AuGaTe2 (P4/nmm)

This crystal was modelled from AuGaSe2 (Pmn21; itself made from GeSe by substitution) by replacing Se by Te.

Method
GPAW relaxed the cell in PBE+D3(BJ), with GPAW's PBE PAW data sets, plane waves to 550 eV, Gaussian smearing of 0.1 eV, D3(BJ) dispersion.

Computing times, on virtual CPUs of a shared server
Method | k-points | One run
PBE+D3(BJ) (GPAW) | 8×3×8 | 2.1 min on 2 CPUs
r2SCAN+rVV10 (VASP) | 8×3×8 | not given
One run is the wall time to compute the 8-atom cell from scratch, at fixed geometry with those k-points, plus any analysis of its bands, orbitals and charges, which differs between methods.

A machine-learned potential finds that this structure, once disturbed, distorts and gains at least 7 meV per atom. The density of states is a broadened average over interpolated bands, and can be 20% or more from the value at the Fermi level itself.

Structure
The crystal is tetragonal (P4/nmm). Its primitive cell in JSON:
{"lattice_angstrom": [[4.0726, 0.0, 0.0], [0.0, 11.4653, 0.0], [0.0, 0.0, 4.0726]], "species": ["Ga", "Ga", "Te", "Te", "Te", "Te", "Au", "Au"], "fractional": [[0.0, 0.6274, 0.25], [0.5, 0.3726, 0.75], [0.0, 0.8756, 0.25], [0.5, 0.6226, 0.75], [0.5, 0.1244, 0.75], [0.0, 0.3774, 0.25], [0.5, 0.8728, 0.75], [0.0, 0.1272, 0.25]]}

Properties
Formation energy (eV/atom): PBE+D3(BJ) gives −0.168
Volume per atom (Å³): PBE+D3(BJ) gives 23.77
Density of states at E_F (states/eV per atom): PBE+D3(BJ) gives 0.37

It has no band gap in PBE+D3(BJ), and the states at the Fermi level are mainly Te p and Au d. With 11×4×11 k-points in place of 8×3×8, PBE+D3(BJ) gives a density of states at E_F of 0.40 states/eV per atom.